Relaxed structures: PdAg4Sn

Films of PdAg4Sn with (010) faces were cut to different thicknesses. Each has the bulk's composition, and bare surfaces. Indices refer to the conventional cell of the ordered crystal (C2/m). The in-plane lattice was held at the bulk's, and all atoms relaxed.

PdAg4Sn (C2/m), relaxed in PBEsol:
{"group": "C2/m", "cell": {"a": 9.225, "b": 4.264, "c": 5.564, "beta": 110.46}, "sites": [["Ag", "4i", 0.1657, 0.5, 0.3276], ["Ag", "4i", 0.1692, 0.5, 0.8377], ["Pd", "2a", 0, 0, 0], ["Sn", "2c", 0, 0, 0.5]]}

The (010) surface of PdAg4Sn (C2/m), 4.3 Å film, relaxed in r2SCAN:
12
Lattice="9.0387 -0.0066 0 -1.4728 5.4004 0 0 0 15.1319" pbc="T T F"
Sn 4.519 -0.003 6.372
Ag 7.283 0.89 6.507
Ag 0.283 4.504 6.507
Ag 1.02 1.821 6.554
Ag 6.546 3.573 6.554
Pd 3.783 2.697 6.659
Pd 0 0 8.473
Ag 2.763 0.876 8.578
Ag 5.539 1.8 8.625
Ag 2.027 3.593 8.625
Ag 4.803 4.517 8.578
Sn -0.736 2.7 8.76

The (010) surface of PdAg4Sn (C2/m), 4.3 Å film, relaxed in PBEsol:
12
Lattice="8.9544 0.0006 0 -1.4548 5.3706 0 0 0 15.1319" pbc="T T F"
Sn 4.477 0 6.393
Ag 7.218 0.889 6.524
Ag 0.282 4.482 6.524
Ag 1.015 1.813 6.57
Ag 6.485 3.558 6.57
Pd 3.75 2.686 6.66
Pd 0 0 8.472
Ag 2.735 0.872 8.562
Ag 5.487 1.797 8.608
Ag 2.013 3.574 8.608
Ag 4.764 4.499 8.562
Sn -0.727 2.685 8.739

The (010) surface of PdAg4Sn (C2/m), 6.4 Å film, relaxed in r2SCAN:
18
Lattice="9.0387 -0.0066 0 -1.4728 5.4004 0 0 0 17.2639" pbc="T T F"
Sn 4.519 -0.003 6.347
Ag 7.298 0.871 6.546
Ag 1.068 1.815 6.518
Ag 6.498 3.579 6.518
Ag 0.268 4.523 6.546
Pd 3.783 2.697 6.557
Pd 0 0 8.632
Ag 2.765 0.91 8.632
Ag 5.464 1.764 8.632
Sn -0.736 2.7 8.632
Ag 2.102 3.63 8.632
Ag 4.801 4.484 8.632
Ag 7.298 0.871 10.718
Ag 1.068 1.815 10.746
Pd 3.783 2.697 10.706
Ag 6.498 3.579 10.746
Ag 0.268 4.523 10.718
Sn 4.519 -0.003 10.917

The (010) surface of PdAg4Sn (C2/m), 6.4 Å film, relaxed in PBEsol:
18
Lattice="8.9544 0.0006 0 -1.4548 5.3706 0 0 0 17.2639" pbc="T T F"
Sn 4.477 0 6.401
Ag 1.055 1.818 6.547
Ag 6.444 3.553 6.547
Ag 7.238 0.864 6.577
Pd 3.75 2.686 6.598
Ag 0.262 4.508 6.577
Pd 0 0 8.632
Ag 2.731 0.914 8.632
Ag 5.427 1.756 8.632
Sn -0.727 2.685 8.632
Ag 2.073 3.616 8.632
Ag 4.768 4.457 8.632
Ag 7.238 0.864 10.687
Ag 1.055 1.818 10.717
Pd 3.75 2.686 10.665
Ag 6.444 3.553 10.717
Ag 0.262 4.508 10.687
Sn 4.477 0 10.863

The (010) surface of PdAg4Sn (C2/m), 8.5 Å film, relaxed in r2SCAN:
24
Lattice="9.0387 -0.0066 0 -1.4728 5.4004 0 0 0 19.3958" pbc="T T F"
Sn 4.519 -0.003 6.211
Ag 7.211 0.897 6.531
Ag 1.109 1.786 6.497
Ag 6.457 3.607 6.497
Ag 0.355 4.497 6.531
Pd 3.783 2.697 6.575
Pd 0 0 8.525
Sn -0.736 2.7 8.541
Ag 2.771 0.893 8.632
Ag 4.795 4.5 8.632
Ag 5.453 1.801 8.67
Ag 2.113 3.593 8.67
Ag 7.369 0.89 10.726
Ag 0.197 4.504 10.726
Ag 1.012 1.803 10.764
Ag 6.554 3.59 10.764
Sn 4.519 -0.003 10.855
Pd 3.783 2.697 10.871
Pd 0 0 12.821
Ag 2.674 0.91 12.899
Ag 5.611 1.793 12.864
Ag 1.955 3.6 12.864
Ag 4.892 4.483 12.899
Sn -0.736 2.7 13.185

The (010) surface of PdAg4Sn (C2/m), 8.5 Å film, relaxed in PBEsol:
24
Lattice="8.9544 0.0006 0 -1.4548 5.3706 0 0 0 19.3958" pbc="T T F"
Sn 4.477 0 6.285
Ag 7.158 0.891 6.584
Ag 1.089 1.786 6.55
Pd 3.75 2.686 6.623
Ag 6.41 3.586 6.55
Ag 0.341 4.48 6.584
Pd 0 0 8.563
Ag 2.743 0.893 8.648
Sn -0.727 2.685 8.575
Ag 4.757 4.478 8.648
Ag 5.413 1.797 8.683
Ag 2.087 3.574 8.683
Ag 7.291 0.889 10.713
Ag 1.007 1.792 10.748
Ag 6.492 3.579 10.748
Ag 0.209 4.482 10.713
Sn 4.477 0 10.82
Pd 3.75 2.686 10.833
Pd 0 0 12.773
Ag 2.661 0.9 12.845
Ag 5.546 1.795 12.811
Ag 1.954 3.576 12.811
Ag 4.839 4.471 12.845
Sn -0.727 2.685 13.111
